Relaxed structures: Ca2Pt3Sn

In Ca2Pt3Sn, every Pt atom was replaced by Ni, Cu or Ag. Each began in the structure of Ca2Pt3Sn, and the atoms and the lattice relaxed within its symmetry.

Ca2Ni3Sn (R-3m), relaxed in PBEsol:
{"group": "R-3m", "cell": {"a": 5.348, "c": 12.483}, "sites": [["Ca", "6c", 0, 0, 0.3771], ["Ni", "9d", 0, 0.5, 0.5], ["Sn", "3a", 0, 0, 0]]}

Ca2Cu3Sn (R-3m), relaxed in PBEsol:
{"group": "R-3m", "cell": {"a": 5.44, "c": 13.147}, "sites": [["Ca", "6c", 0, 0, 0.3765], ["Cu", "9d", 0, 0.5, 0.5], ["Sn", "3a", 0, 0, 0]]}

Ca2Ag3Sn (R-3m), relaxed in PBEsol:
{"group": "R-3m", "cell": {"a": 5.733, "c": 13.999}, "sites": [["Ag", "9d", 0, 0.5, 0.5], ["Ca", "6c", 0, 0, 0.3752], ["Sn", "3a", 0, 0, 0]]}

Ca2Cu3Sn (R-3m), held on the lattice of Ca2Pt3Sn, relaxed in r2SCAN:
{"group": "R-3m", "cell": {"a": 5.658, "c": 12.931}, "sites": [["Ca", "6c", 0, 0, 0.3736], ["Cu", "9d", 0, 0.5, 0.5], ["Sn", "3a", 0, 0, 0]]}

Ca2Cu3Sn (R-3m), held on the lattice of Ca2Pt3Sn, relaxed in PBEsol:
{"group": "R-3m", "cell": {"a": 5.606, "c": 12.913}, "sites": [["Ca", "6c", 0, 0, 0.3739], ["Cu", "9d", 0, 0.5, 0.5], ["Sn", "3a", 0, 0, 0]]}
